Magnetic moments of EuHoFeGe2 (C2/m)

The starting structure is that of Ho2CoGe2 (C2/m), with the Ho on one of its sites replaced by Eu, and Co replaced by Fe.

VASP relaxed the atoms and the lattice in PBE+U, with PBE PAW potentials (Fe_pv, Ge_d, Eu, Ho_3), a 520 eV cutoff, Gaussian smearing of 0.1 eV, U = 6 eV on Eu f and 7×7×3 k-points along the computed cell's own vectors. The spins are collinear and spin–orbit coupling is left out, so no moment has an orbital part. An atom's moment is the part within a sphere round it, so the atoms' moments needn't add up to the cell's. In a test, such moments on V to Ni lay typically 0.2 to 0.4 μB from measured ordered moments. In a test, a search of spin orders like the one below ended with antiparallel spins for three in four known antiferromagnets, and with parallel ones for seven in eight ferromagnets.

Computing times, on virtual CPUs of a shared Intel Xeon server
Method | k-points | Work | Runs | Total CPU time
PBE+U (VASP) | 7×7×3 | 1 cell of 10 atoms, relaxed | 14 | 55 h
A total includes any relaxation, mostly from another method's geometry, and further runs for band edges, spin states, other properties or references, whose cells and meshes can differ.

The 4f electrons of Ho are frozen in the core, as in Ho³⁺, so no computed moment includes theirs. By Hund's rules the free ion has 10 μB, from spin and orbit together, and a crystal's field can lower that. The PBE+U formation energy is against the pure elements, each relaxed by the same method, and has no fitted corrections. In a test on known compounds, such values lay typically 0.05 eV per atom from measured enthalpies, and over 0.18 in one case of ten. It doesn't show whether the crystal is stable against other compounds.

The crystal is monoclinic (C2/m). Its 10-atom cell in JSON:
{"lattice_angstrom": [[5.4085, -2.1342, -0.1208], [5.4085, 2.1342, -0.1208], [-5.0668, 0.0, 9.5851]], "species": ["Fe", "Fe", "Ge", "Ge", "Ge", "Ge", "Eu", "Eu", "Ho", "Ho"], "fractional": [[0.7251, 0.7251, 0.3846], [0.2749, 0.2749, 0.6154], [0.4972, 0.4972, 0.8398], [0.5028, 0.5028, 0.1602], [0.657, 0.657, 0.5688], [0.343, 0.343, 0.4312], [0.8215, 0.8215, 0.9003], [0.1785, 0.1785, 0.0997], [0.9964, 0.9964, 0.6584], [0.0036, 0.0036, 0.3416]]}

Spin moments in μB, without the 4f electrons of Ho, in the same order of atoms:
PBE+U: 1.76 −1.76 0.00 0.00 0.00 0.00 6.73 −6.73 0.00 0.00

Property | Method and value
Net spin moment of the 10-atom cell, without the 4f electrons of Ho | PBE+U gives 0.00 μB
Formation energy | PBE+U gives −0.548 eV/atom
Volume | PBE+U gives 21.87 Å³ per atom

In PBE+U the state given has antiparallel spins that cancel, and no gap or one of under 0.1 eV. Its spins started with sizes of 3 μB on Fe and 7 μB on Eu. The crystal was first relaxed from a start with the spin of Eu opposed to those of the 3d metals, and two other patterns of signs were then tried at that geometry. The lower lay 14 meV per atom of Eu or Fe below the first state, so it was relaxed in its turn and is the one given. The first had antiparallel spins that don't cancel, with a net moment of 11.26 μB for this cell. An order that wasn't tried may lie lower. The relaxation kept the symmetry of the atoms and their starting spins. Any distortions of under 0.02 Å were then averaged out.